Relaxed structures: HfSiC2

In HfSiC2, one Si atom in 7 was replaced by Al, Ga or In. All runs used one cell of 28 atoms, in which the atoms and the lattice relaxed.

Al substituting for Si in HfSiC2 (R3m), 1 in 7, relaxed in PBEsol (GPAW):
{"group": "R3", "cell": {"a": 8.762, "c": 16.66}, "sites": [["Al", "3a", 0, 0, 0.6589], ["C", "3a", 0, 0, 0.2962], ["C", "3a", 0, 0, 0.78], ["C", "9b", 0.0423, 0.8063, 0.9614], ["C", "9b", 0.0474, 0.8085, 0.442], ["C", "9b", 0.1282, 0.4098, 0.2918], ["C", "9b", 0.1431, 0.4309, 0.7751], ["Hf", "3a", 0, 0, 0.1634], ["Hf", "9b", 0.0494, 0.8097, 0.8289], ["Hf", "9b", 0.1429, 0.4289, 0.1618], ["Si", "9b", 0.0476, 0.8112, 0.3283], ["Si", "9b", 0.1401, 0.4317, 0.6613]]}

Ga substituting for Si in HfSiC2 (R3m), 1 in 7, relaxed in PBEsol (GPAW) (doubtful):
{"group": "R3", "cell": {"a": 8.774, "c": 16.663}, "sites": [["C", "3a", 0, 0, 0.3627], ["C", "3a", 0, 0, 0.8462], ["C", "9b", 0.0453, 0.2354, 0.0344], ["C", "9b", 0.0533, 0.2631, 0.5183], ["C", "9b", 0.1391, 0.708, 0.8481], ["C", "9b", 0.1409, 0.7135, 0.3672], ["Ga", "3a", 0, 0, 0.4869], ["Hf", "3a", 0, 0, 0.9792], ["Hf", "9b", 0.0469, 0.2376, 0.6478], ["Hf", "9b", 0.1432, 0.7166, 0.9805], ["Si", "9b", 0.0404, 0.2335, 0.148], ["Si", "9b", 0.1445, 0.7131, 0.4808]]}

In substituting for Si in HfSiC2 (R3m), 1 in 7, spin-polarized, relaxed in PBEsol (GPAW):
{"group": "R3", "cell": {"a": 8.825, "c": 16.698}, "sites": [["C", "3a", 0, 0, 0.2972], ["C", "3a", 0, 0, 0.7863], ["C", "9b", 0.0381, 0.8037, 0.962], ["C", "9b", 0.0464, 0.8064, 0.4424], ["C", "9b", 0.1115, 0.3879, 0.2888], ["C", "9b", 0.1442, 0.4322, 0.7748], ["Hf", "3a", 0, 0, 0.1639], ["Hf", "9b", 0.0511, 0.8086, 0.8301], ["Hf", "9b", 0.1414, 0.4282, 0.1605], ["In", "3a", 0, 0, 0.6542], ["Si", "9b", 0.0446, 0.8127, 0.3292], ["Si", "9b", 0.1397, 0.437, 0.6616]]}
